Relaxed structures: Pt5SSe6Te3

Biaxial strain was applied to Pt5SSe6Te3 in the (0001) plane. Positive strain is tensile. Indices refer to the conventional cell of the ordered crystal (P3m1). The atoms and the rest of the lattice relaxed, so that the only stress is the imposed one.

Pt5SSe6Te3 (P3m1), relaxed in rev-vdW-DF2 (VASP):
{"group": "P3m1", "cell": {"a": 3.86, "c": 25.004}, "sites": [["Pt", "1a", 0, 0, 0.0123], ["Pt", "1a", 0, 0, 0.2048], ["Pt", "1a", 0, 0, 0.3965], ["Pt", "1a", 0, 0, 0.5807], ["Pt", "1a", 0, 0, 0.8054], ["S", "1b", "1/3", "2/3", 0.441], ["Se", "1b", "1/3", "2/3", 0.0629], ["Se", "1b", "1/3", "2/3", 0.2549], ["Se", "1c", "2/3", "1/3", 0.1546], ["Se", "1c", "2/3", "1/3", 0.3473], ["Se", "1c", "2/3", "1/3", 0.5285], ["Se", "1c", "2/3", "1/3", 0.9622], ["Te", "1b", "1/3", "2/3", 0.6376], ["Te", "1b", "1/3", "2/3", 0.8648], ["Te", "1c", "2/3", "1/3", 0.7464]]}

Pt5SSe6Te3 (P3m1), -1% biaxial strain in the (0001) plane, relaxed in r2SCAN+D3(BJ) (VASP) (doubtful):
{"group": "P3m1", "cell": {"a": 3.77, "c": 26.906}, "sites": [["Pt", "1a", 0, 0, 0.0181], ["Pt", "1a", 0, 0, 0.2065], ["Pt", "1a", 0, 0, 0.3939], ["Pt", "1a", 0, 0, 0.5718], ["Pt", "1a", 0, 0, 0.8094], ["S", "1b", "1/3", "2/3", 0.4363], ["Se", "1b", "1/3", "2/3", 0.0657], ["Se", "1b", "1/3", "2/3", 0.2539], ["Se", "1c", "2/3", "1/3", 0.1591], ["Se", "1c", "2/3", "1/3", 0.3473], ["Se", "1c", "2/3", "1/3", 0.5229], ["Se", "1c", "2/3", "1/3", 0.9706], ["Te", "1b", "1/3", "2/3", 0.6263], ["Te", "1b", "1/3", "2/3", 0.8651], ["Te", "1c", "2/3", "1/3", 0.7532]]}

Pt5SSe6Te3 (P3m1), -1% biaxial strain in the (0001) plane, relaxed in rev-vdW-DF2 (VASP):
{"group": "P3m1", "cell": {"a": 3.821, "c": 25.396}, "sites": [["Pt", "1a", 0, 0, 0.0127], ["Pt", "1a", 0, 0, 0.2048], ["Pt", "1a", 0, 0, 0.3963], ["Pt", "1a", 0, 0, 0.5797], ["Pt", "1a", 0, 0, 0.8062], ["S", "1b", "1/3", "2/3", 0.4409], ["Se", "1b", "1/3", "2/3", 0.0632], ["Se", "1b", "1/3", "2/3", 0.255], ["Se", "1c", "2/3", "1/3", 0.1545], ["Se", "1c", "2/3", "1/3", 0.3471], ["Se", "1c", "2/3", "1/3", 0.5277], ["Se", "1c", "2/3", "1/3", 0.9625], ["Te", "1b", "1/3", "2/3", 0.6369], ["Te", "1b", "1/3", "2/3", 0.8655], ["Te", "1c", "2/3", "1/3", 0.747]]}

Pt5SSe6Te3 (P3m1), -0.5% biaxial strain in the (0001) plane, relaxed in r2SCAN+D3(BJ) (VASP) (doubtful):
{"group": "P3m1", "cell": {"a": 3.789, "c": 26.457}, "sites": [["Pt", "1a", 0, 0, 0.0152], ["Pt", "1a", 0, 0, 0.2049], ["Pt", "1a", 0, 0, 0.3941], ["Pt", "1a", 0, 0, 0.5739], ["Pt", "1a", 0, 0, 0.8117], ["S", "1b", "1/3", "2/3", 0.4369], ["Se", "1b", "1/3", "2/3", 0.0634], ["Se", "1b", "1/3", "2/3", 0.2528], ["Se", "1c", "2/3", "1/3", 0.157], ["Se", "1c", "2/3", "1/3", 0.3472], ["Se", "1c", "2/3", "1/3", 0.5244], ["Se", "1c", "2/3", "1/3", 0.9674], ["Te", "1b", "1/3", "2/3", 0.6287], ["Te", "1b", "1/3", "2/3", 0.8676], ["Te", "1c", "2/3", "1/3", 0.7548]]}

Pt5SSe6Te3 (P3m1), -0.5% biaxial strain in the (0001) plane, relaxed in rev-vdW-DF2 (VASP):
{"group": "P3m1", "cell": {"a": 3.841, "c": 25.191}, "sites": [["Pt", "1a", 0, 0, 0.0125], ["Pt", "1a", 0, 0, 0.2048], ["Pt", "1a", 0, 0, 0.3965], ["Pt", "1a", 0, 0, 0.5803], ["Pt", "1a", 0, 0, 0.8057], ["S", "1b", "1/3", "2/3", 0.441], ["Se", "1b", "1/3", "2/3", 0.063], ["Se", "1b", "1/3", "2/3", 0.255], ["Se", "1c", "2/3", "1/3", 0.1545], ["Se", "1c", "2/3", "1/3", 0.3472], ["Se", "1c", "2/3", "1/3", 0.5282], ["Se", "1c", "2/3", "1/3", 0.9623], ["Te", "1b", "1/3", "2/3", 0.6374], ["Te", "1b", "1/3", "2/3", 0.865], ["Te", "1c", "2/3", "1/3", 0.7466]]}

Pt5SSe6Te3 (P3m1), +0.5% biaxial strain in the (0001) plane, relaxed in r2SCAN+D3(BJ) (VASP) (doubtful):
{"group": "P3m1", "cell": {"a": 3.827, "c": 25.709}, "sites": [["Pt", "1a", 0, 0, 0.0135], ["Pt", "1a", 0, 0, 0.2046], ["Pt", "1a", 0, 0, 0.3951], ["Pt", "1a", 0, 0, 0.5775], ["Pt", "1a", 0, 0, 0.8091], ["S", "1b", "1/3", "2/3", 0.4384], ["Se", "1b", "1/3", "2/3", 0.0623], ["Se", "1b", "1/3", "2/3", 0.253], ["Se", "1c", "2/3", "1/3", 0.156], ["Se", "1c", "2/3", "1/3", 0.3476], ["Se", "1c", "2/3", "1/3", 0.5272], ["Se", "1c", "2/3", "1/3", 0.9651], ["Te", "1b", "1/3", "2/3", 0.6327], ["Te", "1b", "1/3", "2/3", 0.8659], ["Te", "1c", "2/3", "1/3", 0.7518]]}

Pt5SSe6Te3 (P3m1), +0.5% biaxial strain in the (0001) plane, relaxed in rev-vdW-DF2 (VASP):
{"group": "P3m1", "cell": {"a": 3.879, "c": 24.818}, "sites": [["Pt", "1a", 0, 0, 0.0122], ["Pt", "1a", 0, 0, 0.2048], ["Pt", "1a", 0, 0, 0.3965], ["Pt", "1a", 0, 0, 0.581], ["Pt", "1a", 0, 0, 0.8053], ["S", "1b", "1/3", "2/3", 0.441], ["Se", "1b", "1/3", "2/3", 0.0627], ["Se", "1b", "1/3", "2/3", 0.2549], ["Se", "1c", "2/3", "1/3", 0.1546], ["Se", "1c", "2/3", "1/3", 0.3473], ["Se", "1c", "2/3", "1/3", 0.5288], ["Se", "1c", "2/3", "1/3", 0.9621], ["Te", "1b", "1/3", "2/3", 0.6378], ["Te", "1b", "1/3", "2/3", 0.8647], ["Te", "1c", "2/3", "1/3", 0.7463]]}

Pt5SSe6Te3 (P3m1), +1% biaxial strain in the (0001) plane, relaxed in r2SCAN+D3(BJ) (VASP) (doubtful):
{"group": "P3m1", "cell": {"a": 3.846, "c": 25.247}, "sites": [["Pt", "1a", 0, 0, 0.012], ["Pt", "1a", 0, 0, 0.2045], ["Pt", "1a", 0, 0, 0.3965], ["Pt", "1a", 0, 0, 0.5811], ["Pt", "1a", 0, 0, 0.8056], ["S", "1b", "1/3", "2/3", 0.4403], ["Se", "1b", "1/3", "2/3", 0.0614], ["Se", "1b", "1/3", "2/3", 0.2535], ["Se", "1c", "2/3", "1/3", 0.1555], ["Se", "1c", "2/3", "1/3", 0.3485], ["Se", "1c", "2/3", "1/3", 0.53], ["Se", "1c", "2/3", "1/3", 0.9631], ["Te", "1b", "1/3", "2/3", 0.6365], ["Te", "1b", "1/3", "2/3", 0.8634], ["Te", "1c", "2/3", "1/3", 0.7481]]}

Pt5SSe6Te3 (P3m1), +1% biaxial strain in the (0001) plane, relaxed in rev-vdW-DF2 (VASP):
{"group": "P3m1", "cell": {"a": 3.899, "c": 24.648}, "sites": [["Pt", "1a", 0, 0, 0.0122], ["Pt", "1a", 0, 0, 0.2048], ["Pt", "1a", 0, 0, 0.3965], ["Pt", "1a", 0, 0, 0.5813], ["Pt", "1a", 0, 0, 0.8051], ["S", "1b", "1/3", "2/3", 0.4409], ["Se", "1b", "1/3", "2/3", 0.0627], ["Se", "1b", "1/3", "2/3", 0.2548], ["Se", "1c", "2/3", "1/3", 0.1546], ["Se", "1c", "2/3", "1/3", 0.3474], ["Se", "1c", "2/3", "1/3", 0.529], ["Se", "1c", "2/3", "1/3", 0.9622], ["Te", "1b", "1/3", "2/3", 0.6379], ["Te", "1b", "1/3", "2/3", 0.8645], ["Te", "1c", "2/3", "1/3", 0.7462]]}

Pt5SSe6Te3 (P3m1), +1% biaxial strain in the (0001) plane, other dimensions held, relaxed in r2SCAN+D3(BJ) (VASP) (doubtful):
{"group": "P3m1", "cell": {"a": 3.846, "c": 26.092}, "sites": [["Pt", "1a", 0, 0, 0.0152], ["Pt", "1a", 0, 0, 0.2047], ["Pt", "1a", 0, 0, 0.3934], ["Pt", "1a", 0, 0, 0.5743], ["Pt", "1a", 0, 0, 0.8123], ["S", "1b", "1/3", "2/3", 0.4358], ["Se", "1b", "1/3", "2/3", 0.0631], ["Se", "1b", "1/3", "2/3", 0.2522], ["Se", "1c", "2/3", "1/3", 0.1571], ["Se", "1c", "2/3", "1/3", 0.3468], ["Se", "1c", "2/3", "1/3", 0.525], ["Se", "1c", "2/3", "1/3", 0.9678], ["Te", "1b", "1/3", "2/3", 0.6286], ["Te", "1b", "1/3", "2/3", 0.8679], ["Te", "1c", "2/3", "1/3", 0.7559]]}

Pt5SSe6Te3 (P3m1), +1% biaxial strain in the (0001) plane, other dimensions held, relaxed in rev-vdW-DF2 (VASP):
{"group": "P3m1", "cell": {"a": 3.899, "c": 25.002}, "sites": [["Pt", "1a", 0, 0, 0.0123], ["Pt", "1a", 0, 0, 0.2047], ["Pt", "1a", 0, 0, 0.3963], ["Pt", "1a", 0, 0, 0.5808], ["Pt", "1a", 0, 0, 0.8056], ["S", "1b", "1/3", "2/3", 0.4403], ["Se", "1b", "1/3", "2/3", 0.0623], ["Se", "1b", "1/3", "2/3", 0.2542], ["Se", "1c", "2/3", "1/3", 0.1551], ["Se", "1c", "2/3", "1/3", 0.3477], ["Se", "1c", "2/3", "1/3", 0.5292], ["Se", "1c", "2/3", "1/3", 0.9629], ["Te", "1b", "1/3", "2/3", 0.637], ["Te", "1b", "1/3", "2/3", 0.8643], ["Te", "1c", "2/3", "1/3", 0.7474]]}
